Relaxed structures: Hg2Zn2S3Se

In Hg2Zn2S3Se, a fraction x of the Hg atoms was replaced by Cd. Every composition used one cell of 8 atoms with 2 of these sites, and the atoms and the lattice relaxed.

Hg2Zn2S3Se (Cm), relaxed in PBEsol (our DFT code):
{"group": "Cm", "cell": {"a": 14.864, "b": 3.996, "c": 6.966, "beta": 117.65}, "sites": [["Hg", "2a", 0.256, 0, 0.9263], ["Hg", "2a", 0.4957, 0, 0.8285], ["S", "2a", 0.1875, 0.5, 0.0376], ["S", "2a", 0.4286, 0.5, 0.5748], ["S", "2a", 0.4475, 0, 0.1347], ["Se", "2a", 0.1857, 0, 0.5053], ["Zn", "2a", 0.2508, 0.5, 0.408], ["Zn", "2a", 0.4983, 0.5, 0.3348]]}

Hg2Zn2S3Se (Cm), relaxed in SOGGA11 (VASP):
{"group": "Cm", "cell": {"a": 15.204, "b": 4.162, "c": 7.245, "beta": 117.95}, "sites": [["Hg", "2a", 0.2562, 0, 0.9369], ["Hg", "2a", 0.4856, 0, 0.8176], ["S", "2a", 0.1848, 0.5, 0.0345], ["S", "2a", 0.4286, 0.5, 0.5698], ["S", "2a", 0.4514, 0, 0.1387], ["Se", "2a", 0.1916, 0, 0.5139], ["Zn", "2a", 0.0036, 0, 0.337], ["Zn", "2a", 0.2483, 0.5, 0.4015]]}

Hg2Zn2S3Se (Cm), relaxed in TPSSh (VASP):
{"group": "Cm", "cell": {"a": 15.025, "b": 4.053, "c": 7.061, "beta": 117.67}, "sites": [["Hg", "2a", 0.005, 0.5, 0.1706], ["Hg", "2a", 0.2449, 0.5, 0.0766], ["S", "2a", 0.0523, 0.5, 0.8633], ["S", "2a", 0.0711, 0, 0.4245], ["S", "2a", 0.3122, 0, 0.9622], ["Se", "2a", 0.3139, 0.5, 0.4956], ["Zn", "2a", 0.0014, 0, 0.6642], ["Zn", "2a", 0.2492, 0, 0.5931]]}

Hg2Zn2S3Se (Cm), relaxed in vdW-DF-cx (SIESTA):
{"group": "Cm", "cell": {"a": 15.001, "b": 4.036, "c": 7.054, "beta": 117.64}, "sites": [["Hg", "2a", 0.0081, 0.5, 0.181], ["Hg", "2a", 0.2404, 0.5, 0.0595], ["S", "2a", 0.0499, 0.5, 0.8663], ["S", "2a", 0.0731, 0, 0.4315], ["S", "2a", 0.3155, 0, 0.9663], ["Se", "2a", 0.3117, 0.5, 0.4844], ["Zn", "2a", 0.252, 0, 0.5966], ["Zn", "2a", 0.4992, 0.5, 0.6646]]}

CdHgZn2S3Se (Cm), relaxed in PBEsol (our DFT code):
{"group": "Cm", "cell": {"a": 14.822, "b": 3.992, "c": 6.956, "beta": 117.71}, "sites": [["Cd", "2a", 0.0049, 0.5, 0.172], ["Hg", "2a", 0.2443, 0.5, 0.0738], ["S", "2a", 0.0523, 0.5, 0.8665], ["S", "2a", 0.0701, 0, 0.4213], ["S", "2a", 0.3137, 0, 0.9637], ["Se", "2a", 0.3141, 0.5, 0.4954], ["Zn", "2a", 0.0022, 0, 0.6649], ["Zn", "2a", 0.2484, 0, 0.5924]]}

CdHgZn2S3Se (Cm), relaxed in r2SCAN (our DFT code):
{"group": "Cm", "cell": {"a": 14.924, "b": 4.019, "c": 7.015, "beta": 117.64}, "sites": [["Cd", "2a", 0.0049, 0.5, 0.1719], ["Hg", "2a", 0.2442, 0.5, 0.0749], ["S", "2a", 0.0521, 0.5, 0.8656], ["S", "2a", 0.0704, 0, 0.4219], ["S", "2a", 0.3135, 0, 0.9627], ["Se", "2a", 0.3142, 0.5, 0.4955], ["Zn", "2a", 0.0022, 0, 0.6646], ["Zn", "2a", 0.2486, 0, 0.5928]]}

CdHgZn2S3Se (Cm), relaxed in SOGGA11 (VASP):
{"group": "Cm", "cell": {"a": 15.153, "b": 4.158, "c": 7.244, "beta": 118.26}, "sites": [["Cd", "2a", 0.0137, 0.5, 0.1826], ["Hg", "2a", 0.2438, 0.5, 0.0629], ["S", "2a", 0.0484, 0.5, 0.8622], ["S", "2a", 0.0708, 0, 0.4283], ["S", "2a", 0.3165, 0, 0.9669], ["Se", "2a", 0.308, 0.5, 0.4858], ["Zn", "2a", 0.2515, 0, 0.5986], ["Zn", "2a", 0.4972, 0.5, 0.6627]]}

CdHgZn2S3Se (Cm), relaxed in TPSSh (VASP):
{"group": "Cm", "cell": {"a": 14.978, "b": 4.047, "c": 7.047, "beta": 117.74}, "sites": [["Cd", "2a", 0.0053, 0.5, 0.1716], ["Hg", "2a", 0.2447, 0.5, 0.0759], ["S", "2a", 0.0519, 0.5, 0.8648], ["S", "2a", 0.07, 0, 0.4207], ["S", "2a", 0.3135, 0, 0.9636], ["Se", "2a", 0.3137, 0.5, 0.4959], ["Zn", "2a", 0.002, 0, 0.6639], ["Zn", "2a", 0.2487, 0, 0.5936]]}

CdHgZn2S3Se (Cm), relaxed in vdW-DF-cx (SIESTA):
{"group": "Cm", "cell": {"a": 14.982, "b": 4.033, "c": 7.028, "beta": 117.67}, "sites": [["Cd", "2a", 0.0053, 0.5, 0.1743], ["Hg", "2a", 0.242, 0.5, 0.0682], ["S", "2a", 0.0512, 0.5, 0.8672], ["S", "2a", 0.0711, 0, 0.4213], ["S", "2a", 0.3149, 0, 0.9672], ["Se", "2a", 0.3136, 0.5, 0.4919], ["Zn", "2a", 0.002, 0, 0.6639], ["Zn", "2a", 0.2501, 0, 0.5959]]}

Cd2Zn2S3Se (Cm), relaxed in HSE06 (our DFT code):
{"group": "Cm", "cell": {"a": 14.952, "b": 4.037, "c": 7.028, "beta": 117.86}, "sites": [["Cd", "2a", 0.2544, 0, 0.9285], ["Cd", "2a", 0.4954, 0, 0.8282], ["S", "2a", 0.1874, 0.5, 0.0347], ["S", "2a", 0.4308, 0.5, 0.5795], ["S", "2a", 0.4457, 0, 0.1295], ["Se", "2a", 0.1869, 0, 0.5087], ["Zn", "2a", 0.2511, 0.5, 0.4073], ["Zn", "2a", 0.4983, 0.5, 0.3335]]}

Cd2Zn2S3Se (Cm), relaxed in PBEsol (our DFT code):
{"group": "Cm", "cell": {"a": 14.786, "b": 3.986, "c": 6.948, "beta": 117.77}, "sites": [["Cd", "2a", 0.0049, 0.5, 0.1721], ["Cd", "2a", 0.245, 0.5, 0.0712], ["S", "2a", 0.0537, 0.5, 0.8688], ["S", "2a", 0.0699, 0, 0.4222], ["S", "2a", 0.3129, 0, 0.965], ["Se", "2a", 0.3133, 0.5, 0.4919], ["Zn", "2a", 0.0015, 0, 0.6661], ["Zn", "2a", 0.2489, 0, 0.5928]]}

Cd2Zn2S3Se (Cm), relaxed in r2SCAN (our DFT code):
{"group": "Cm", "cell": {"a": 14.893, "b": 4.015, "c": 7.007, "beta": 117.76}, "sites": [["Cd", "2a", 0.005, 0.5, 0.1725], ["Cd", "2a", 0.2451, 0.5, 0.0712], ["S", "2a", 0.0535, 0.5, 0.8683], ["S", "2a", 0.0701, 0, 0.4233], ["S", "2a", 0.3129, 0, 0.9641], ["Se", "2a", 0.3131, 0.5, 0.4917], ["Zn", "2a", 0.0013, 0, 0.6659], ["Zn", "2a", 0.2491, 0, 0.5931]]}

Cd2Zn2S3Se (Cm), relaxed in SOGGA11 (VASP):
{"group": "Cm", "cell": {"a": 15.065, "b": 4.155, "c": 7.24, "beta": 118.58}, "sites": [["Cd", "2a", 0.2564, 0, 0.9378], ["Cd", "2a", 0.4881, 0, 0.8185], ["S", "2a", 0.1865, 0.5, 0.035], ["S", "2a", 0.4297, 0.5, 0.5725], ["S", "2a", 0.4512, 0, 0.1356], ["Se", "2a", 0.191, 0, 0.5153], ["Zn", "2a", 0.2479, 0.5, 0.4027], ["Zn", "2a", 0.4992, 0.5, 0.3326]]}

Cd2Zn2S3Se (Cm), relaxed in vdW-DF-cx (SIESTA):
{"group": "Cm", "cell": {"a": 14.939, "b": 4.03, "c": 7.014, "beta": 117.73}, "sites": [["Cd", "2a", 0.0044, 0.5, 0.1714], ["Cd", "2a", 0.2446, 0.5, 0.0703], ["S", "2a", 0.054, 0.5, 0.8702], ["S", "2a", 0.0695, 0, 0.4197], ["S", "2a", 0.313, 0, 0.9672], ["Se", "2a", 0.3133, 0.5, 0.4911], ["Zn", "2a", 0.0021, 0, 0.6661], ["Zn", "2a", 0.249, 0, 0.594]]}
